Crystal record: Co7NiP4 (Pm)

The starting structure is Materials Project mp-1226111.

Method
VASP relaxed the atoms and the lattice in PBE, with PBE PAW potentials (P, Co, Ni_pv), a 520 eV cutoff, Gaussian smearing of 0.1 eV and 5×8×4 k-points along the computed cell's own vectors. The spins are collinear and spin–orbit coupling is left out, so no moment has an orbital part. An atom's moment is the part within a sphere round it, so the atoms' moments needn't add up to the cell's. In a test, a search of spin orders like the one below ended with antiparallel spins for three in four known antiferromagnets, and with parallel ones for seven in eight ferromagnets.

Computing times, on virtual CPUs of a shared Intel Xeon server
Method | k-points | Work | Runs | Total CPU time
PBE (VASP) | 5×8×4 | 1 cell of 12 atoms, relaxed | 7 | 8.4 h
A total includes any relaxation, mostly from another method's geometry, and further runs for band edges, spin states, other properties or references, whose cells and meshes can differ.

The PBE formation energy is against the pure elements, each relaxed by the same method, and has no fitted corrections. In a test on known compounds, such values lay typically 0.05 eV per atom from measured enthalpies, and over 0.18 in one case of ten. It doesn't show whether the crystal is stable against other compounds.

Structure
The crystal is monoclinic, Pm (No. 6), with a = 5.550 Å, b = 3.499 Å, c = 6.587 Å, β = 90.3°. These and the sites are of the conventional cell, and the computed one has 12 atoms.

Element | Site | Position | Spin moment in PBE (μB)
P | 1b | 0.2559, 1/2, 0.8780 | 0.00
P | 1b | 0.7520, 1/2, 0.6235 | 0.00
P | 1a | 0.7544, 0, 0.1181 | 0.00
P | 1a | 0.2394, 0, 0.3779 | 0.00
Co | 1b | 0.6473, 1/2, 0.9342 | 0.00
Co | 1b | 0.1406, 1/2, 0.5653 | 0.00
Co | 1a | 0.3605, 0, 0.0678 | 0.00
Co | 1a | 0.8498, 0, 0.4344 | 0.00
Co | 1b | 0.0379, 1/2, 0.1657 | 0.00
Co | 1a | 0.4611, 0, 0.6672 | 0.00
Co | 1a | 0.9738, 0, 0.8325 | 0.00
Ni | 1b | 0.5272, 1/2, 0.3355 | 0.00

Results
Net spin moment of the 12-atom cell: PBE gives 0.00 μB
Formation energy: PBE gives −0.545 eV/atom
Volume: PBE gives 10.66 Å³ per atom

In PBE the state given has no atom with a moment of 0.1 μB or more, and no gap or one of under 0.1 eV. Its spins started with sizes of 2.5 μB on Co and 1.5 μB on Ni. The crystal was first relaxed from a start with parallel spins, and two other patterns of signs were then tried at that geometry. The first state is the one given. The nearest other had no atom with a moment of 0.1 μB or more, with a net moment of 0.00 μB for this cell, and lay within 1 meV per atom of Co or Ni of it, above or below. So small a difference leaves the true order open. The relaxation kept the symmetry of the atoms and their starting spins. Any distortions of under 0.02 Å were then averaged out.